Computed properties of Zn7BeSe7Te (P3m1)

Zn7BeSe7Te was built from Cd7HgSe7Te (P3m1; itself made from CdSe by substitution) by replacing Cd by Zn, then replacing Hg by Be.

How was it computed?
The geometry is from HSE06 (VASP, 450 eV cutoff) under symmetry constraints. Values from r2SCAN (VASP) follow a separate relaxation.

Computing times, on virtual CPUs of a shared Intel Xeon server
Method | k-points | One run
HSE06 (VASP) | 4×4×1 | 6 min on 16 CPUs
r2SCAN (VASP) | 8×8×1 | 5.4 min on 4 CPUs
OFR2 (VASP) | 8×8×1 | 4.1 min on 2 CPUs
revPBE0 (VASP) | 4×4×1 | 3.2 min on 16 CPUs
One run is the wall time to compute the 16-atom cell from scratch, at fixed geometry with those k-points, plus any analysis of its bands, orbitals and charges, which differs between methods. Semilocal runs correct the energies, forces and stresses of HSE06 (VASP) for a coarse k-mesh, and a single run's time leaves them out.

Spin-orbit coupling is left out of the properties listed below, though the crystal holds Te. The HSE06 k-mesh is coarse, which can put its gap about 0.05 eV off.

Where are the atoms?
The crystal is trigonal (P3m1). Its primitive cell in fractional coordinates:
a, b, c = 4.016, 4.016, 26.442 Å; α, β, γ = 90°, 90°, 120°
Se 0.6667 0.3333 0.2279
Se 0.3333 0.6667 0.1025
Se 0.6667 0.3333 0.4616
Se 0.3333 0.6667 0.3366
Se 0.6667 0.3333 0.7116
Se 0.3333 0.6667 0.5866
Se 0.6667 0.3333 0.9775
Zn 0.6667 0.3333 0.1344
Zn 0.6667 0.3333 0.3683
Zn 0.3333 0.6667 0.4933
Zn 0.6667 0.3333 0.6183
Zn 0.3333 0.6667 0.7433
Zn 0.6667 0.3333 0.8849
Zn 0.3333 0.6667 0.0092
Te 0.3333 0.6667 0.8434
Be 0.3333 0.6667 0.2523

What is known of its stability?
At 0 K, the machine-learned potential PET-OMAD-S finds no imaginary vibration in a supercell of 64 atoms.

What does the calculation predict?
Method | Band gap (eV) | Formation energy (eV/atom) | Volume per atom (Å³)
HSE06 | 1.45 | −0.803 | 23.09
r2SCAN | 1.03 | −0.784 | 22.78

In HSE06 the gap is direct; the valence edge is mainly Te p; the conduction edge is mainly Zn s and Se s. revPBE0 typically makes a semiconductor's gap 0.6 eV too wide. The hybrid revPBE0 in the program VASP disagrees on the band gap, giving 2.22 eV. PBEsol in the program VASP disagrees on the band gap, giving 0.46 eV.